Computed properties of ScGa3Al2As6 (P3m1)

This crystal was modelled from InGa3Al2N6 (P3m1; itself made from GaN by substitution) by replacing In by Sc, then replacing N by As.

The geometry is from PBEsol (our DFT code, 420 eV cutoff) under symmetry constraints. Single-point runs followed with the hybrid HSE06 (VASP). Values from the machine-learned potential PET-MAD-S 1.6+D3(BJ) follow a separate relaxation.

Computing times, on virtual CPUs of a shared Intel Xeon (Granite Rapids) server
Method | k-points | One run
PBEsol (our DFT code) | 8×8×2 | 2.6 min on 1 CPU
r2SCAN (our DFT code) | 8×8×2 | 2.2 min on 1 CPU
HSE06 (VASP) | 4×4×1 | not given
PET-MAD-S 1.6+D3(BJ) | n/a | under 1 s on 1 CPU
One run is the wall time to compute the 12-atom cell from scratch, at fixed geometry with those k-points, plus any analysis of its bands, orbitals and charges, which differs between methods.

The crystal is trigonal (P3m1). Its primitive cell in extended XYZ format, in Å:
12
Lattice="4.0211 0 0 -2.0105 3.4823 0 0 0 20.1686" pbc="T T T"
As 2.011 1.161 5.654
As 0 2.322 2.402
As 2.011 1.161 12.723
As 0 2.322 9.411
As 2.011 1.161 19.283
As 0 2.322 16.005
Al 2.011 1.161 10.25
Al 2.011 1.161 16.809
Ga 2.011 1.161 3.21
Ga 0 2.322 13.54
Ga 0 2.322 20.102
Sc 0 2.322 6.751

Sc has 4 As at 2.57 to 2.66 Å; Al has 4 As at 2.46 to 2.47 Å; Ga has 4 As at 2.44 to 2.47 Å.

Property | PBEsol | HSE06 | PET-MAD-S 1.6+D3(BJ)
Band gap (eV) | 0.82 | 1.53 | n/a
Formation energy (eV/atom) | −0.410 | n/a | −0.563
Volume per atom (Å³) | 23.53 | n/a | 23.41
Harmonic-mean hole mass (m_e) | 0.26 | n/a | n/a
Highest TO phonon at Γ (cm⁻¹) | 366 | n/a | 378

In PBEsol the gap is indirect; the valence edge is mainly As p.

At 0 K, PBEsol finds it unstable against strain.